Relaxed structures: NbWSe5

In NbWSe5, every Se atom was replaced by S or Te. Each began in the structure of NbWSe5, and the atoms and the lattice relaxed within its symmetry.

NbWS5 (P21/m), relaxed in r2SCAN+rVV10 (VASP):
{"group": "P2_1/m", "cell": {"a": 9.015, "b": 3.306, "c": 9.807, "beta": 113.03}, "sites": [["Nb", "2e", 0.2137, 0.25, 0.1358], ["S", "2e", 0.0055, 0.75, 0.1359], ["S", "2e", 0.1708, 0.75, 0.6719], ["S", "2e", 0.2466, 0.25, 0.4096], ["S", "2e", 0.342, 0.75, 0.0212], ["S", "2e", 0.4414, 0.75, 0.2461], ["W", "2e", 0.0406, 0.75, 0.4073]]}

NbWS5 (P21/m), relaxed in rev-vdW-DF2 (VASP):
{"group": "P2_1/m", "cell": {"a": 8.977, "b": 3.299, "c": 9.787, "beta": 113.63}, "sites": [["Nb", "2e", 0.2164, 0.25, 0.137], ["S", "2e", 0.0057, 0.75, 0.1358], ["S", "2e", 0.1736, 0.75, 0.6754], ["S", "2e", 0.2507, 0.25, 0.4122], ["S", "2e", 0.3443, 0.75, 0.0212], ["S", "2e", 0.447, 0.75, 0.2508], ["W", "2e", 0.0414, 0.75, 0.4072]]}

NbWTe5 (P21/m), relaxed in rev-vdW-DF2 (VASP):
{"group": "P2_1/m", "cell": {"a": 10.1, "b": 3.617, "c": 10.99, "beta": 109.91}, "sites": [["Nb", "2e", 0.2208, 0.25, 0.1262], ["Te", "2e", 0.0059, 0.75, 0.1405], ["Te", "2e", 0.1879, 0.75, 0.6656], ["Te", "2e", 0.2409, 0.25, 0.3995], ["Te", "2e", 0.3343, 0.75, 0.988], ["Te", "2e", 0.4394, 0.75, 0.266], ["W", "2e", 0.0276, 0.75, 0.4101]]}

NbWS5 (P21/m), held on the lattice of NbWSe5, relaxed in r2SCAN+rVV10 (VASP):
{"group": "P2_1/m", "cell": {"a": 9.457, "b": 3.446, "c": 10.251, "beta": 112.73}, "sites": [["Nb", "2e", 0.1957, 0.25, 0.137], ["S", "2e", 0.0008, 0.25, 0.8659], ["S", "2e", 0.1642, 0.75, 0.659], ["S", "2e", 0.2209, 0.25, 0.3992], ["S", "2e", 0.3242, 0.75, 0.0339], ["S", "2e", 0.4079, 0.75, 0.2477], ["W", "2e", 0.033, 0.75, 0.4074]]}

NbWS5 (P21/m), held on the lattice of NbWSe5, relaxed in rev-vdW-DF2 (VASP):
{"group": "P2_1/m", "cell": {"a": 9.399, "b": 3.439, "c": 10.256, "beta": 113.41}, "sites": [["Nb", "2e", 0.1982, 0.25, 0.1384], ["S", "2e", 0.001, 0.25, 0.8657], ["S", "2e", 0.1677, 0.75, 0.6619], ["S", "2e", 0.2245, 0.25, 0.4014], ["S", "2e", 0.3276, 0.75, 0.0353], ["S", "2e", 0.4138, 0.75, 0.2526], ["W", "2e", 0.0332, 0.75, 0.407]]}
